Relaxed structures: ScGaN2

Films of ScGaN2 with (010) faces were cut to different thicknesses. Each has the bulk's composition, and bare surfaces. The in-plane lattice was held at the bulk's, and all atoms relaxed.

The (010) surface of ScGaN2 (Pmmn), 4.5 Å film, relaxed in PBE (VASP):
8
Lattice="6.1157 0 0 0 3.1139 0 0 0 15.245" pbc="T T F"
N 3.727 0 6.47
Sc 5.314 1.557 6.509
N 0.786 0 6.568
Ga 2.274 1.557 6.653
Ga 3.841 0 8.592
Sc 0.802 0 8.736
N 5.33 1.557 8.677
N 2.389 1.557 8.775

The (010) surface of ScGaN2 (Pmmn), 6.7 Å film, relaxed in PBE (VASP):
12
Lattice="6.1157 0 0 0 3.1139 0 0 0 17.49" pbc="T T F"
N 0.766 0 6.512
N 3.719 0 6.528
Sc 5.31 1.557 6.539
Ga 2.274 1.557 6.614
Sc 0.833 0 8.745
Ga 3.835 0 8.745
N 2.378 1.557 8.745
N 5.35 1.557 8.745
Ga 2.274 1.557 10.876
N 0.766 0 10.978
N 3.719 0 10.962
Sc 5.31 1.557 10.951

The (010) surface of ScGaN2 (Pmmn), 9.0 Å film, relaxed in PBE (VASP):
16
Lattice="6.1157 0 0 0 3.1139 0 0 0 19.735" pbc="T T F"
N 0.794 0 6.523
N 3.736 0 6.525
Sc 5.347 1.557 6.533
Ga 2.289 1.557 6.621
Ga 3.837 0 8.689
N 5.364 1.557 8.712
Sc 0.851 0 8.77
N 2.397 1.557 8.77
N 0.752 0 11.023
N 3.719 0 10.965
Ga 2.279 1.557 11.046
Sc 5.265 1.557 10.965
Ga 3.827 0 13.114
Sc 0.769 0 13.202
N 2.379 1.557 13.209
N 5.322 1.557 13.212
